MgIn2GeN4 (I-42m)

This crystal was derived from MgAl2GeN4 (I-42m) by replacing Al by In.

How was it computed?
The geometry is from r2SCAN (VASP, 520 eV cutoff) under symmetry constraints. Single-point runs followed with the hybrid HSE06 (VASP).

Computing times, on virtual CPUs of a shared Intel Xeon server
Method | k-points | One run
r2SCAN (VASP) | 7×7×7 | 4.9 min on 1 CPU
revTPSS (VASP) | 7×7×7 | 5.1 min on 1 CPU
MGGAC (VASP) | 7×7×7 | 3.4 min on 1 CPU
HSE06 (VASP) | 4×4×4 | 5.3 min on 12 CPUs
DD-RSH-CAM (VASP) | 4×4×4 | 5.2 min on 12 CPUs
One run is the wall time to compute the 8-atom cell from scratch, at fixed geometry with those k-points, plus any analysis of its bands, orbitals and charges, which differs between methods. One run of DD-RSH-CAM (VASP) leaves out the run for its permittivity.

A mobility here is the drift mobility that phonons alone allow, with no impurities, defects or alloy disorder; a Hall mobility can be 0.6 to 2 times that. It is from the Boltzmann equation at the r2SCAN geometry, with bands fitted to a separate HSE06 run and spin–orbit coupling added. The phonons and couplings are PBEsol's, as the program for them takes no meta-GGA. The phonons are adjusted to match the speeds of sound and zone-centre vibrations of r2SCAN (VASP), and PBEsol's permittivity is lowered by a rule tuned to measured ones. In tests with r2SCAN the mobility was 0.7 to 1.2 times the highest measured one for the purest crystals (Si, Ge, GaAs and InP). Across 33 crystals this ratio was typically 1.3, as it was with PBEsol, and between 0.8 and 5 in four cases out of five. A change of under about 10% can be numerical.

Where are the atoms?
The crystal is tetragonal (I-42m). Its primitive cell in extended XYZ format, in Å:
8
Lattice="-2.4192 2.4192 4.6539 2.4192 -2.4192 4.6539 2.4192 2.4192 -4.6539" pbc="T T T"
N 1.113 -1.113 3.623
N 1.307 1.307 1.031
N -1.113 1.113 3.623
N 1.113 1.113 5.685
Mg 0 0 0
In 2.419 0 2.327
In 0 2.419 2.327
Ge 0 0 4.654

What does the calculation predict?
Property | r2SCAN | HSE06
Band gap (eV) | 1.24 | 1.96
Formation energy (eV/atom) | −0.414 | n/a
Volume per atom (Å³) | 13.62 | n/a
Electron mobility at 300 K (mean over directions), in cm²/(V s) | 1085 | n/a

In r2SCAN the gap is direct; the valence edge is mainly N p; the conduction edge is mainly N s and In s. RevTPSS in the program VASP disagrees on the band gap, giving 0.74 eV.

What is known of its stability?
At 0 K, r2SCAN finds no imaginary vibration at the zone centre.